Computed properties of InGa3As2Sb2 (Fmm2)

InGa3As2Sb2 was derived from In2PSb (P-4m2; itself made from In2PAs by substitution) by replacing P by As, then replacing 75% of the In by Ga in an ordered pattern.

Method
Structure relaxed by PBE in a DFT program. Relaxed separately: the machine-learned potential PET-MAD-S 1.6 and r2SCAN.

Computing times, on virtual CPUs of a shared Intel Xeon (Granite Rapids) server
Method | k-points | One run
PBE | 5×5×5 | 2.1 min on 1 CPU
r2SCAN | 5×5×5 | 70 s on 1 CPU
B3LYP | 3×3×3 | 4.7 min on 1 CPU
PET-MAD-S 1.6 | n/a | under 1 s on 1 CPU
One run is the wall time to compute the 8-atom cell from scratch, at fixed geometry with those k-points, plus any analysis of its bands, orbitals and charges, which differs between methods.

The hardness isn't simulated, but is estimated as 0.151 times the shear modulus, by Teter's empirical rule. In tests on known covalent crystals, that was typically within 20% of the measured hardness, and at times 50% off. It leaves out the hardening of real samples by alloying, dopants and other defects.

Properties
Property | PBE | PET-MAD-S 1.6 | r2SCAN
Formation energy (eV/atom) | −0.202 | −0.296 | −0.296
Volume per atom (Å³) | 28.25 | 27.15 | 27.14
Bulk modulus (GPa) | 49 | 53 | 57
Vickers hardness estimate (GPa) | 4.4 | 4.7 | 5.2
Shear modulus (GPa) | 29 | 31 | 35
Debye temperature from elasticity (K) | 257 | 262 | 276

It has no band gap in PBE.

Stability
At 0 K, PBE finds no imaginary vibration at the zone centre. Its PBE energy of mixing from In2AsSb and Ga2AsSb in the P-4m2 structure is +9 meV/atom.

Structure
The crystal is orthorhombic (Fmm2). Its primitive cell in extended XYZ format, in Å:
8
Lattice="-4.2988 -4.3153 0 4.2988 -4.3153 0 0 4.3153 6.092" pbc="T T T"
As 0 0.1 3.095
As 0 -4.415 3.095
Ga -2.149 0 4.471
Ga 2.149 0 4.471
Ga 0 -6.473 1.64
In 0 -2.158 1.621
Sb -2.047 -2.158 6.034
Sb 2.047 -2.158 6.034